Relaxed structures: CrMnAs2

The outermost plane of Cr on both faces of a (010) film of CrMnAs2 was replaced by V, Fe or Mo. The film has 16 atoms in its cell. They relaxed, at the in-plane lattice that an earlier step gave it.

A (010) film of CrMnAs2, about 12 Å thick (on the ordered crystal's own axes), spin-polarized, relaxed in PBEsol:
16
Lattice="5.5756 0 0 0 3.2492 0 0 0 24.4567" pbc="T T F"
Cr 5.492 1.625 6.657
As 3.872 0 7.237
As 1.697 1.625 8.126
Mn 0.018 0 8.866
Mn 2.819 0 9.495
As 4.507 1.625 10.263
As 1.11 0 11.135
Cr 2.787 1.625 11.871
Cr 5.575 1.625 12.586
As 3.898 0 13.322
As 1.719 1.625 14.194
Mn 0.032 0 14.961
Mn 2.806 0 15.591
As 4.485 1.625 16.331
As 1.084 0 17.22
Cr 2.704 1.625 17.8

A (010) film of CrMnAs2, about 12 Å thick (on the ordered crystal's own axes), with V for the outermost Cr, spin-polarized, relaxed in PBEsol:
16
Lattice="5.5756 0 0 0 3.2492 0 0 0 24.143" pbc="T T F"
V 5.519 1.625 6.422
As 3.893 0 7.081
As 1.684 1.625 7.963
Mn 0.019 0 8.714
Mn 2.814 0 9.327
As 4.491 1.625 10.108
As 1.106 0 10.977
Cr 2.777 1.625 11.717
Cr 5.565 1.625 12.426
As 3.894 0 13.166
As 1.703 1.625 14.035
Mn 0.026 0 14.816
Mn 2.806 0 15.429
As 4.472 1.625 16.18
As 1.105 0 17.062
V 2.731 1.625 17.721

A (010) film of CrMnAs2, about 12 Å thick (on the ordered crystal's own axes), with Fe for the outermost Cr, spin-polarized, relaxed in PBEsol:
16
Lattice="5.5756 0 0 0 3.2492 0 0 0 24.143" pbc="T T F"
Fe 5.445 1.625 6.764
As 3.826 0 7.009
As 1.764 1.625 7.98
Mn 0.022 0 8.654
Mn 2.829 0 9.378
As 4.498 1.625 10.103
As 1.129 0 10.986
Cr 2.789 1.625 11.737
Cr 0.001 1.625 12.406
As 3.917 0 13.157
As 1.711 1.625 14.04
Mn 0.041 0 14.765
Mn 2.81 0 15.489
As 4.552 1.625 16.163
As 1.038 0 17.134
Fe 2.657 1.625 17.379

A (010) film of CrMnAs2, about 12 Å thick (on the ordered crystal's own axes), with Mo for the outermost Cr, spin-polarized, relaxed in PBEsol:
16
Lattice="5.5756 0 0 0 3.2492 0 0 0 24.143" pbc="T T F"
Mo 5.547 1.625 6.397
As 3.858 0 7.031
As 1.694 1.625 8.012
Mn 0.016 0 8.678
Mn 2.821 0 9.362
As 4.492 1.625 10.111
As 1.101 0 10.981
Cr 2.772 1.625 11.721
Cr 5.56 1.625 12.422
As 3.889 0 13.162
As 1.704 1.625 14.032
Mn 0.033 0 14.781
Mn 2.804 0 15.465
As 4.482 1.625 16.131
As 1.071 0 17.112
Mo 2.76 1.625 17.746
